Relaxed structures: Mg2SiO4

The amount of Pd in Mg2SiO4 was varied, by putting it in place of one Si atom in cells of 42 and 28 atoms. In each cell the atoms and the lattice relaxed.

Pd substituting for Si in Mg2SiO4 (Cmc21), 16.7% Pd, relaxed in HSE06:
42
Lattice="4.1868 -4.7143 -0.0238 -4.1868 -4.7143 -0.0238 0 -0.0474 -9.4368" pbc="T T T"
Mg -0.022 -8.43 -9.45
Mg -1.373 -3.716 -9.426
Mg 1.396 -3.812 -9.316
O -1.393 -7.536 -8.131
O 1.396 -7.516 -8.104
O -0.002 -2.822 -8.107
Mg -0.005 -6.07 -7.867
Mg 2.796 -6.07 -7.867
Mg -2.791 -6.066 -7.83
O -0.007 -9.408 -7.065
O 1.396 -4.688 -7.106
O -1.389 -4.694 -7.041
Si -0.003 -3.558 -6.494
Si 2.794 -3.558 -6.494
Si -2.791 -3.536 -6.479
O -0.014 -7.142 -6.077
O -1.382 -2.428 -6.053
O 1.396 -2.442 -6.081
O 0.011 -4.322 -4.971
O 2.78 -4.322 -4.971
O -2.791 -4.309 -4.947
Mg -1.38 -5.755 -4.803
Mg -0.016 -1.041 -4.779
Mg 1.396 -5.737 -4.689
O 1.396 -2.036 -3.565
O 0.012 -6.656 -3.431
O -1.408 -1.942 -3.407
Mg -0.006 -3.402 -3.182
Mg 2.797 -3.402 -3.182
Mg -2.791 -3.409 -3.145
O -1.294 -4.759 -2.371
O 1.396 -4.787 -2.373
O 4.086 -4.759 -2.371
Pd -2.791 -5.923 -1.796
Si 0.038 -5.911 -1.793
Si 2.753 -5.911 -1.793
O -1.255 -7.1 -1.354
O 1.396 -7.036 -1.369
O -0.141 -2.386 -1.33
O 0.007 -5.147 -0.24
O 2.784 -5.147 -0.24
O -2.791 -5.031 -0.073

Pd substituting for Si in Mg2SiO4 (Cmc21), 16.7% Pd, relaxed in PBEsol:
42
Lattice="4.207 -4.7248 -0.0223 -4.207 -4.7248 -0.0223 0 -0.0444 -9.4585" pbc="T T T"
Mg -0.021 -8.447 -9.473
Mg -1.381 -3.723 -9.45
Mg 1.402 -3.796 -9.383
O -1.401 -7.551 -8.149
O 1.402 -7.532 -8.124
O -0.001 -2.827 -8.127
Mg -0.004 -6.077 -7.885
Mg 2.809 -6.077 -7.885
Mg -2.805 -6.08 -7.843
O -0.006 -9.432 -7.074
O -1.396 -4.707 -7.052
O 1.402 -4.703 -7.108
Si -0.001 -3.564 -6.506
Si 2.806 -3.564 -6.506
Si -2.805 -3.541 -6.491
O -0.013 -7.144 -6.084
O -1.389 -2.42 -6.061
O 1.402 -2.435 -6.085
O -2.805 -4.314 -4.951
O 0.011 -4.329 -4.974
O 2.794 -4.329 -4.974
Mg -1.387 -5.766 -4.819
Mg -0.016 -1.042 -4.797
Mg 1.402 -5.761 -4.725
O 1.402 -2.038 -3.587
O 0.014 -6.669 -3.439
O -1.417 -1.944 -3.417
Mg -0.004 -3.408 -3.191
Mg 2.809 -3.408 -3.191
Mg -2.805 -3.423 -3.144
O -1.298 -4.763 -2.368
O 1.402 -4.786 -2.366
O 4.102 -4.763 -2.368
Pd -2.805 -5.939 -1.797
Si 0.039 -5.924 -1.794
Si 2.766 -5.924 -1.794
O -1.259 -7.13 -1.353
O 1.402 -7.061 -1.363
O -0.144 -2.406 -1.331
O 0.008 -5.16 -0.233
O 2.797 -5.16 -0.233
O -2.805 -5.042 -0.061

Pd substituting for Si in Mg2SiO4 (Cmc21), 16.7% Pd, relaxed in r2SCAN:
42
Lattice="4.1972 -4.7142 -0.0239 -4.1972 -4.7142 -0.0239 0 -0.0474 -9.4497" pbc="T T T"
Mg -0.023 -8.426 -9.464
Mg 1.399 -3.799 -9.351
Mg -1.376 -3.711 -9.441
O -1.397 -7.533 -8.141
O 1.399 -7.513 -8.115
O -0.002 -2.819 -8.117
Mg -0.005 -6.065 -7.879
Mg 2.803 -6.065 -7.879
Mg -2.798 -6.065 -7.835
O -0.007 -9.41 -7.072
O 1.399 -4.691 -7.112
O -1.392 -4.696 -7.048
Si -0.002 -3.557 -6.501
Si 2.8 -3.557 -6.501
Si -2.798 -3.533 -6.486
O -0.013 -7.133 -6.082
O -1.386 -2.419 -6.058
O 1.399 -2.435 -6.085
O -2.798 -4.307 -4.952
O 0.012 -4.321 -4.976
O 2.786 -4.321 -4.976
Mg -1.382 -5.757 -4.814
Mg -0.017 -1.042 -4.79
Mg 1.399 -5.748 -4.712
O 1.399 -2.042 -3.584
O 0.014 -6.659 -3.437
O -1.413 -1.945 -3.413
Mg -0.005 -3.404 -3.189
Mg 2.803 -3.404 -3.189
Mg -2.798 -3.417 -3.145
O -1.29 -4.755 -2.376
O 1.399 -4.782 -2.372
O 4.089 -4.755 -2.376
Pd -2.798 -5.928 -1.795
Si 0.04 -5.912 -1.795
Si 2.759 -5.912 -1.795
O -1.247 -7.116 -1.353
O 1.399 -7.042 -1.368
O -0.152 -2.402 -1.329
O 0.007 -5.148 -0.239
O 2.791 -5.148 -0.239
O -2.798 -5.025 -0.059

Pd substituting for Si in Mg2SiO4 (Cmc21), 25% Pd, relaxed in HSE06:
28
Lattice="1.381 4.7182 0.0377 -5.6168 0.0277 -0.0108 2.8263 0.0557 9.477" pbc="T T T"
Mg -2.806 1.056 0.036
Mg 0.041 0.983 0.158
O -4.186 1.969 1.367
O -1.373 1.972 1.383
Mg -2.781 3.433 1.611
Mg 0.022 3.416 1.69
O -2.799 0.085 2.425
O 0.038 0.079 2.402
Si -4.188 1.23 2.983
Si -1.395 1.24 2.98
O -2.786 2.349 3.393
O 0.034 2.339 3.426
O 1.404 0.443 4.53
O -1.389 0.466 4.494
Mg 1.364 3.732 4.735
Mg -1.424 3.771 4.729
O -2.842 2.758 5.927
O -0.031 2.852 6.064
Mg -1.412 1.4 6.284
Mg 1.358 1.356 6.327
O 1.284 4.738 7.134
O -1.337 4.759 7.147
Si -0.028 3.599 7.72
Pd 2.78 3.569 7.727
O -1.322 2.417 8.161
O 1.243 2.391 8.155
O 0 4.365 9.284
O 2.799 4.444 9.468

Pd substituting for Si in Mg2SiO4 (Cmc21), 25% Pd, relaxed in PBEsol:
28
Lattice="1.4 4.7304 0.036 -5.6429 0.0128 -0.009 2.8366 0.0607 9.497" pbc="T T T"
Mg -2.829 1.044 0.045
Mg 0.032 1.012 0.099
O -4.22 1.959 1.367
O -1.39 1.971 1.382
Mg -2.807 3.435 1.615
Mg 0.015 3.423 1.693
O -2.822 0.071 2.432
O 0.027 0.071 2.423
Si -4.218 1.22 2.993
Si -1.404 1.236 2.988
O -2.813 2.356 3.406
O 0.02 2.354 3.44
O 1.41 0.448 4.547
O -1.399 0.463 4.512
Mg 1.389 3.736 4.729
Mg -1.412 3.767 4.725
O -2.836 2.752 5.926
O -0.01 2.858 6.077
Mg -1.401 1.399 6.294
Mg 1.386 1.355 6.344
O -1.322 4.774 7.173
O 1.306 4.754 7.159
Si -0.008 3.601 7.74
Pd 2.812 3.579 7.743
O -1.302 2.398 8.181
O 1.273 2.381 8.178
O 0.008 4.367 9.31
O 2.825 4.462 9.495

Pd substituting for Si in Mg2SiO4 (Cmc21), 25% Pd, relaxed in r2SCAN:
28
Lattice="1.3919 4.7194 0.0384 -5.6322 0.0192 -0.0109 2.8342 0.0613 9.4918" pbc="T T T"
Mg -2.82 1.054 0.04
Mg 0.038 1.003 0.128
O -4.205 1.965 1.37
O -1.381 1.974 1.387
Mg -2.795 3.434 1.615
Mg 0.019 3.42 1.698
O -2.811 0.078 2.429
O 0.035 0.076 2.414
Si -4.206 1.225 2.99
Si -1.402 1.24 2.986
O 0.026 2.348 3.436
O -2.801 2.353 3.4
O 1.408 0.447 4.54
O -1.394 0.466 4.503
Mg 1.378 3.729 4.735
Mg -1.416 3.763 4.726
O -2.838 2.746 5.922
O -0.019 2.85 6.074
Mg -1.404 1.398 6.29
Mg 1.374 1.351 6.34
O 1.292 4.743 7.145
O -1.323 4.766 7.16
Si -0.016 3.597 7.734
Pd 2.8 3.57 7.743
O -1.303 2.399 8.178
O 1.253 2.376 8.173
O 0.007 4.364 9.3
O 2.816 4.457 9.497
